WAu5Pd2 (Fmmm)

This crystal was derived from WPt5Pd2 (Fmmm) by replacing Pt by Au.

We optimised the atoms and lattice with plane-wave PBEsol in Quantum ESPRESSO, keeping the symmetry. We then ran r2SCAN (VASP) on the result. For comparison we relaxed it with the machine-learned potential MACE-MPA-0.

Computing times, on virtual CPUs of a shared Intel Xeon server
Method | k-points | One run
PBEsol (Quantum ESPRESSO) | 10×10×10 | 3.3 min on 16 CPUs
r2SCAN (VASP) | 10×10×10 | not given
r2SCAN-L (VASP) | 10×10×10 | not given
MACE-MPA-0 | n/a | under 1 s on 1 CPU
One run is the wall time to compute the 8-atom cell from scratch, at fixed geometry with those k-points, plus any analysis of its bands, orbitals and charges, which differs between methods.

The density of states is a broadened average over interpolated bands, and can be 20% or more from the value at the Fermi level itself.

The crystal is orthorhombic (Fmmm). Its primitive cell in POSCAR format:
WAu5Pd2
1.0
0 3.9779 5.4959
2.9521 0 5.4959
2.9521 3.9779 0
Pd W Au
2 1 5
Direct
0.2394 0.2394 0.7606
0.7606 0.7606 0.2394
0 0 0
0.5 0.5 0.5
0.1247 0.1247 0.3753
0.8753 0.8753 0.6247
0.3753 0.3753 0.1247
0.6247 0.6247 0.8753

Property | Method and value
Formation energy (eV/atom) | PBEsol gives 0.122, MACE-MPA-0 gives 0.149
Volume per atom (Å³) | PBEsol gives 16.13, MACE-MPA-0 gives 17.15
Bulk modulus (GPa) | MACE-MPA-0 gives 147
Density of states at E_F (states/eV per atom) | PBEsol gives 0.70, r2SCAN gives 0.62

It has no band gap in PBEsol, and the states at the Fermi level are mainly W d and Au d.

At 0 K, MACE-MPA-0 finds no imaginary vibration in a supercell of 64 atoms. In PBEsol it is unstable against its elements.